Relaxed structures from a DFT study of interstitial Ni in SiC (F-43m); neutral

They can include metastable forms, forms that only their symmetry keeps from distorting, and reference structures, such as a clean host or a free molecule. Many lattices were held, and may come from another functional.

A supercell with the defect (32 C, 1 Ni and 32 Si atoms), relaxed in r2SCAN:
65
Lattice="0 8.7081 0 -8.7081 0 0 0 0 8.7081" pbc="T T T"
Ni -6.532 0 0
Si -4.273 0 0
Si -0.082 0 0
Si -2.177 2.192 0
Si -6.531 2.259 0
Si -4.339 4.354 0
Si -0.015 4.354 0
Si -6.531 6.45 0
Si -2.177 6.516 0
C -7.675 1.144 1.144
C -3.249 1.1 1.1
C -5.431 3.282 1.1
C -1.095 3.272 1.093
C -7.631 5.426 1.1
C -3.259 5.436 1.093
C -5.388 7.565 1.143
C -1.105 7.608 1.1
Si -2.177 0 2.192
Si -4.352 2.18 2.18
Si -0.016 2.193 2.193
Si -6.531 4.354 2.192
Si -2.177 4.354 2.179
Si -4.339 6.516 2.192
Si -0.003 6.529 2.18
Si -6.531 0 2.259
C -5.431 1.1 3.282
C -1.095 1.093 3.272
C -7.624 3.272 3.272
C -3.264 3.267 3.267
C -5.439 5.436 3.272
C -1.09 5.441 3.267
C -7.631 7.608 3.282
C -3.259 7.616 3.272
Si -4.339 0 4.354
Si -0.015 0 4.354
Si -6.531 2.192 4.354
Si -2.177 2.18 4.354
Si -4.352 4.354 4.354
Si -0.003 4.354 4.354
Si -6.531 6.516 4.354
Si -2.177 6.529 4.354
C -7.631 1.1 5.426
C -3.259 1.093 5.436
C -5.439 3.272 5.436
C -1.09 3.267 5.441
C -7.624 5.436 5.436
C -3.264 5.441 5.441
C -5.431 7.608 5.426
C -1.095 7.616 5.436
Si -6.531 0 6.449
Si -2.177 0 6.516
Si -4.339 2.193 6.515
Si -0.003 2.18 6.528
Si -6.531 4.354 6.516
Si -2.177 4.354 6.528
Si -4.352 6.529 6.528
Si -0.016 6.516 6.515
C -5.388 1.144 7.564
C -1.105 1.1 7.608
C -7.631 3.282 7.608
C -3.259 3.272 7.615
C -5.431 5.426 7.608
C -1.095 5.436 7.615
C -7.675 7.564 7.564
C -3.249 7.608 7.608

A supercell with the defect (108 C, 1 Ni and 108 Si atoms), relaxed in r2SCAN:
217
Lattice="0 13.0622 0 -13.0622 0 0 0 0 13.0622" pbc="T T T"
Si -8.624 0 0
Si -4.354 0 0
Si -0.084 0 0
Si -2.185 2.187 0.002
Si -10.885 2.261 0
Si -4.354 4.359 0
Si -0.01 4.362 0.002
Si -10.885 6.531 0
Si -6.526 6.531 0
Si -2.182 6.531 0
Si -8.698 8.7 0.002
Si -4.354 8.703 0
Si -10.886 10.801 0
Si -6.523 10.875 0.002
C -12.031 1.144 1.146
C -7.6 1.101 1.101
C -3.267 1.09 1.09
C -9.784 3.285 1.101
C -5.439 3.27 1.09
C -1.1 3.277 1.093
C -11.975 5.444 1.09
C -7.615 5.447 1.09
C -3.269 5.446 1.09
C -9.795 7.618 1.09
C -5.44 7.616 1.09
C -1.094 7.615 1.09
C -11.987 9.777 1.101
C -7.609 9.785 1.093
C -3.27 9.792 1.09
C -9.742 11.916 1.146
C -5.442 11.972 1.09
C -1.109 11.961 1.101
Si -2.185 0.002 2.187
Si -8.705 2.18 2.18
Si -4.354 2.18 2.18
Si -0.019 2.196 2.196
Si -10.888 4.362 2.187
Si -6.529 4.356 2.179
Si -2.184 4.361 2.18
Si -8.705 6.532 2.18
Si -4.354 6.531 2.178
Si -0.003 6.531 2.18
Si -10.883 8.7 2.187
Si -6.524 8.702 2.18
Si -2.179 8.706 2.179
Si -8.689 10.866 2.196
Si -4.354 10.883 2.18
Si -0.003 10.882 2.18
Si -6.523 13.06 2.187
Si -10.886 0 2.261
C -9.785 1.101 3.285
C -5.439 1.09 3.27
C -1.1 1.093 3.277
C -11.978 3.277 3.277
C -7.618 3.268 3.268
C -3.268 3.268 3.269
C -9.796 5.447 3.27
C -5.442 5.443 3.267
C -1.092 5.445 3.269
C -11.975 7.615 3.271
C -7.617 7.617 3.269
C -3.267 7.619 3.267
C -9.792 9.785 3.277
C -5.44 9.793 3.269
C -1.091 9.794 3.268
C -11.987 11.961 3.286
C -7.609 11.969 3.277
C -3.27 11.972 3.271
Si -4.354 0 4.359
Si -0.01 0.002 4.362
Si -10.888 2.187 4.362
Si -6.529 2.179 4.356
Si -2.184 2.18 4.361
Si -8.706 4.356 4.356
Si -4.355 4.356 4.356
Si -0.003 4.361 4.361
Si -10.885 6.531 4.359
Si -6.529 6.53 4.356
Si -2.179 6.532 4.356
Si -8.705 8.701 4.361
Si -4.353 8.706 4.356
Si -0.002 8.706 4.356
Si -10.883 10.875 4.362
Si -6.524 10.882 4.361
Si -2.179 10.883 4.356
Si -8.698 13.06 4.362
C -11.975 1.09 5.444
C -7.615 1.09 5.447
C -3.269 1.09 5.446
C -9.796 3.27 5.447
C -5.442 3.267 5.443
C -1.092 3.268 5.445
C -11.975 5.446 5.446
C -7.618 5.443 5.443
C -3.267 5.443 5.444
C -9.796 7.616 5.446
C -5.442 7.619 5.444
C -1.091 7.619 5.444
C -11.975 9.792 5.447
C -7.617 9.793 5.445
C -3.267 9.795 5.444
C -9.795 11.972 5.444
C -5.44 11.972 5.446
C -1.094 11.972 5.447
Si -10.885 0 6.531
Si -6.526 0 6.531
Si -2.182 0 6.531
Si -8.705 2.18 6.531
Si -4.354 2.179 6.531
Si -0.003 2.18 6.531
Si -10.885 4.359 6.531
Si -6.529 4.356 6.53
Si -2.179 4.356 6.532
Si -8.706 6.531 6.531
Si -4.354 6.531 6.531
Si -0.002 6.531 6.531
Si -10.885 8.703 6.531
Si -6.529 8.707 6.532
Si -2.179 8.706 6.53
Si -8.705 10.883 6.531
Si -4.354 10.884 6.531
Si -0.003 10.883 6.531
C -9.795 1.09 7.618
C -5.439 1.09 7.616
C -1.094 1.09 7.615
C -11.975 3.27 7.615
C -7.617 3.268 7.617
C -3.267 3.267 7.619
C -9.796 5.446 7.616
C -5.442 5.443 7.619
C -1.091 5.443 7.619
C -11.975 7.616 7.617
C -7.618 7.619 7.619
C -3.267 7.619 7.619
C -9.796 9.792 7.615
C -5.442 9.795 7.619
C -1.092 9.793 7.617
C -11.975 11.972 7.618
C -7.615 11.972 7.615
C -3.269 11.972 7.617
Si -8.698 0.002 8.7
Si -4.354 0 8.703
Si -10.883 2.188 8.7
Si -6.524 2.18 8.701
Si -2.179 2.179 8.706
Si -8.705 4.361 8.701
Si -4.353 4.356 8.706
Si -0.002 4.356 8.706
Si -10.885 6.531 8.703
Si -6.529 6.532 8.706
Si -2.179 6.53 8.706
Si -8.706 8.706 8.706
Si -4.355 8.707 8.706
Si -0.003 8.702 8.701
Si -10.888 10.875 8.7
Si -6.529 10.883 8.706
Si -2.184 10.882 8.701
Si -0.01 13.06 8.7
C -11.986 1.101 9.777
C -7.608 1.093 9.785
C -3.27 1.09 9.792
C -9.793 3.277 9.785
C -5.44 3.268 9.794
C -1.091 3.268 9.794
C -11.975 5.447 9.792
C -7.617 5.445 9.794
C -3.267 5.443 9.795
C -9.796 7.615 9.792
C -5.442 7.619 9.795
C -1.092 7.617 9.794
C -11.978 9.785 9.785
C -7.618 9.794 9.794
C -3.268 9.793 9.794
C -9.784 11.961 9.777
C -5.439 11.972 9.792
C -1.1 11.969 9.785
Si -10.885 0 10.801
Si -6.523 0.002 10.875
Si -8.688 2.197 10.865
Si -4.354 2.18 10.882
Si -0.003 2.18 10.882
Si -10.883 4.362 10.875
Si -6.524 4.361 10.882
Si -2.179 4.356 10.883
Si -8.705 6.531 10.882
Si -4.354 6.531 10.883
Si -0.003 6.532 10.882
Si -10.888 8.7 10.875
Si -6.529 8.706 10.883
Si -2.184 8.701 10.882
Si -8.705 10.882 10.882
Si -4.354 10.883 10.882
Si -0.019 10.866 10.866
Si -2.185 13.06 10.875
C -9.739 1.146 11.916
C -12.031 11.916 11.919
C -5.442 1.09 11.972
C -1.108 1.101 11.961
C -11.986 3.285 11.961
C -7.608 3.277 11.969
C -3.27 3.27 11.972
C -9.795 5.444 11.972
C -5.439 5.446 11.972
C -1.094 5.447 11.972
C -11.975 7.618 11.972
C -7.615 7.615 11.972
C -3.269 7.616 11.973
C -9.785 9.777 11.961
C -5.439 9.792 11.972
C -1.1 9.785 11.969
C -7.6 11.961 11.961
C -3.267 11.972 11.972
Ni -10.884 0.001 13.061
Si -6.523 2.188 13.06
Si -8.698 4.362 13.06
Si -0.01 8.7 13.06
Si -2.185 10.875 13.06

A supercell with the defect (32 C, 1 Ni and 32 Si atoms), relaxed in HSE06 with r2SCAN's correction to the forces for the k-mesh:
65
Lattice="0 8.6873 0 -8.6873 0 0 0 0 8.6873" pbc="T T T"
Ni -6.517 -0.001 0.001
Si -4.263 0.001 -0.001
C -7.657 1.14 1.141
C -3.242 1.096 1.098
C -5.419 3.273 1.098
C -1.094 3.263 1.091
C -7.614 5.412 1.098
C -3.252 5.422 1.091
C -5.375 7.546 1.141
C -1.103 7.589 1.098
Si -2.171 0.001 2.185
Si -4.341 2.175 2.173
Si -0.015 2.189 2.187
Si -6.515 4.345 2.185
Si -2.171 4.344 2.173
Si -4.327 6.5 2.187
Si -0.002 6.514 2.173
Si -6.515 0.001 2.25
C -5.419 1.096 3.275
C -1.094 1.089 3.265
C -7.607 3.263 3.265
C -3.258 3.258 3.26
C -5.427 5.422 3.265
C -1.088 5.427 3.26
C -7.614 7.589 3.275
C -3.252 7.596 3.265
Si -4.328 0.001 4.343
Si -0.014 0.001 4.342
Si -6.515 2.187 4.343
Si -2.171 2.175 4.343
Si -4.341 4.344 4.343
Si -0.002 4.344 4.343
Si -6.515 6.502 4.342
Si -2.171 6.514 4.343
C -7.614 1.096 5.414
C -3.253 1.089 5.424
C -5.427 3.263 5.424
C -1.088 3.258 5.429
C -7.607 5.422 5.424
C -3.258 5.427 5.429
C -5.419 7.589 5.414
C -1.094 7.596 5.424
Si -6.515 0.001 6.434
Si -2.171 0.001 6.5
Si -4.328 2.188 6.499
Si -0.002 2.175 6.512
Si -6.515 4.344 6.5
Si -2.171 4.344 6.512
Si -4.341 6.514 6.512
Si -0.015 6.5 6.498
C -5.377 1.139 7.548
C -7.657 7.546 7.547
C -1.104 1.096 7.591
C -7.614 3.273 7.591
C -3.253 3.263 7.598
C -5.419 5.412 7.591
C -1.094 5.422 7.598
C -3.242 7.589 7.591
Si -0.079 0.001 8.686
Si -2.171 2.187 8.686
Si -6.515 2.253 8.686
Si -4.328 4.344 8.686
Si -0.014 4.345 8.686
Si -6.515 6.437 8.686
Si -2.171 6.502 8.686

A supercell with the defect (32 C, 1 Ni and 32 Si atoms), relaxed in PBEsol with r2SCAN's correction to the forces for the k-mesh:
65
Lattice="0 8.7165 0 -8.7165 0 0 0 0 8.7165" pbc="T T T"
Ni -6.537 0 0
C -7.681 1.141 1.143
C -3.252 1.101 1.103
C -5.436 3.285 1.103
C -1.097 3.274 1.095
C -7.641 5.429 1.103
C -3.264 5.441 1.095
C -5.396 7.573 1.143
C -1.108 7.613 1.103
Si -2.178 0.001 2.194
Si -4.355 2.183 2.181
Si -0.015 2.195 2.193
Si -6.537 4.359 2.194
Si -2.178 4.359 2.181
Si -4.342 6.523 2.193
Si -0.002 6.535 2.181
Si -6.537 0.001 2.263
C -5.436 1.101 3.287
C -1.097 1.093 3.276
C -7.632 3.274 3.276
C -3.268 3.269 3.271
C -5.445 5.441 3.276
C -1.092 5.445 3.271
C -7.641 7.613 3.287
C -3.264 7.622 3.276
Si -4.342 0.001 4.357
Si -0.015 0.001 4.357
Si -6.537 2.196 4.357
Si -2.178 2.183 4.357
Si -4.355 4.359 4.357
Si -0.002 4.359 4.357
Si -6.537 6.523 4.357
Si -2.178 6.535 4.357
C -7.641 1.101 5.431
C -3.264 1.093 5.442
C -5.445 3.274 5.442
C -1.092 3.269 5.447
C -7.632 5.441 5.442
C -3.268 5.445 5.447
C -5.436 7.613 5.431
C -1.097 7.622 5.442
Si -6.536 0.001 6.451
Si -2.178 0.001 6.521
Si -4.342 2.195 6.521
Si -0.002 2.183 6.533
Si -6.537 4.359 6.521
Si -2.178 4.359 6.533
Si -4.355 6.535 6.533
Si -0.015 6.523 6.521
C -5.396 1.142 7.575
C -1.108 1.101 7.615
C -7.641 3.285 7.615
C -3.264 3.274 7.624
C -5.436 5.429 7.615
C -1.097 5.441 7.623
C -7.681 7.573 7.575
C -3.252 7.613 7.615
Si -4.272 0.001 8.715
Si -0.085 0.001 8.716
Si -2.178 2.196 8.715
Si -6.536 2.265 8.715
Si -4.342 4.359 8.715
Si -0.015 4.359 8.715
Si -6.537 6.453 8.716
Si -2.178 6.523 8.715
